Relaxed structures: Cd5S4Se

In Cd5S4Se, one Cd atom in 15 (site 3 of 5) was replaced by Mn or In. All runs used one cell of 30 atoms, in which the atoms and the lattice relaxed.

Cd5S4Se (Cm), relaxed in PBEsol (VASP):
{"group": "Cm", "cell": {"a": 13.808, "b": 4.163, "c": 10.198, "beta": 119.53}, "sites": [["Cd", "2a", 0.102, 0.5, 0.3982], ["Cd", "2a", 0.1974, 0, 0.7899], ["Cd", "2a", 0.3064, 0.5, 0.2112], ["Cd", "2a", 0.4019, 0, 0.6027], ["Cd", "2a", 0.4924, 0.5, 0.9982], ["S", "2a", 0.0026, 0, 0.2526], ["S", "2a", 0.0983, 0.5, 0.6442], ["S", "2a", 0.3027, 0.5, 0.4562], ["S", "2a", 0.3977, 0, 0.8481], ["Se", "2a", 0.1986, 0, 0.0486]]}

Mn substituting for Cd (site 3 of 5) in Cd5S4Se (Cm), 1 in 15, spin-polarized, relaxed in PBEsol (VASP):
30
Lattice="-6.8745 -6.217 -0.0026 -6.8745 6.217 -0.0026 4.9964 0 -8.8417" pbc="T T T"
Cd -2.005 2.072 -8.84
Se 0.588 2.072 -8.397
Se 0.651 -2.193 -8.344
Se -6.224 0.12 -8.347
Cd -5.602 -2.042 -6.996
Cd 1.273 -0.031 -6.993
Mn -5.573 2.072 -6.937
S -3.104 -2.067 -6.624
S -9.979 -0.006 -6.626
S -3.227 2.072 -6.619
Cd -2.443 -4.145 -5.345
Cd -2.494 0.013 -5.323
Cd -2.494 4.132 -5.323
S -6.814 2.072 -4.921
S -6.89 -2.076 -4.826
S -0.016 0.004 -4.823
Cd -6.225 -4.145 -3.528
Cd -6.25 0.012 -3.545
Cd -6.25 4.132 -3.545
S -3.723 -4.145 -3.158
S -3.756 -0.008 -3.128
S -3.756 4.153 -3.128
Cd -3.113 -2.079 -1.828
Cd -9.988 0.007 -1.83
Cd -3.117 2.072 -1.844
S -7.516 -4.145 -1.354
S -7.507 -0.004 -1.351
S -7.507 4.148 -1.351
Cd -6.928 -2.078 -0.02
Cd -0.054 0.005 -0.017

In substituting for Cd (site 3 of 5) in Cd5S4Se (Cm), 1 in 15, relaxed in PBEsol (VASP):
30
Lattice="-6.9276 -6.2733 0.0024 -6.9276 6.2733 0.0024 5.0413 0 -8.9087" pbc="T T T"
Se 0.625 -2.081 -8.471
Se -6.303 -0.01 -8.469
Se 0.621 2.091 -8.467
Cd -5.624 -2.117 -6.998
Cd 1.304 0.025 -7.001
In -5.645 2.091 -7.049
S -3.119 -2.088 -6.655
S -10.046 -0.004 -6.652
S -3.151 2.091 -6.662
Cd -2.503 -4.182 -5.366
Cd -2.491 -0.015 -5.338
Cd -2.491 4.197 -5.338
S -6.907 2.091 -4.863
S -6.932 -2.099 -4.841
S -0.004 0.008 -4.844
Cd -6.287 -4.182 -3.535
Cd -6.274 -0.027 -3.536
Cd -6.274 4.209 -3.536
S -3.773 -4.182 -3.168
S -3.773 0.003 -3.153
S -3.773 4.179 -3.153
Cd -3.11 -2.097 -1.895
Cd -10.038 0.006 -1.893
Cd -3.129 2.091 -1.86
S -7.568 0.001 -1.354
S -7.568 4.181 -1.354
S -7.575 -4.182 -1.35
Cd -7.051 -2.094 -0.02
Cd -0.123 0.003 -0.022
Cd -7.011 2.091 -0.035
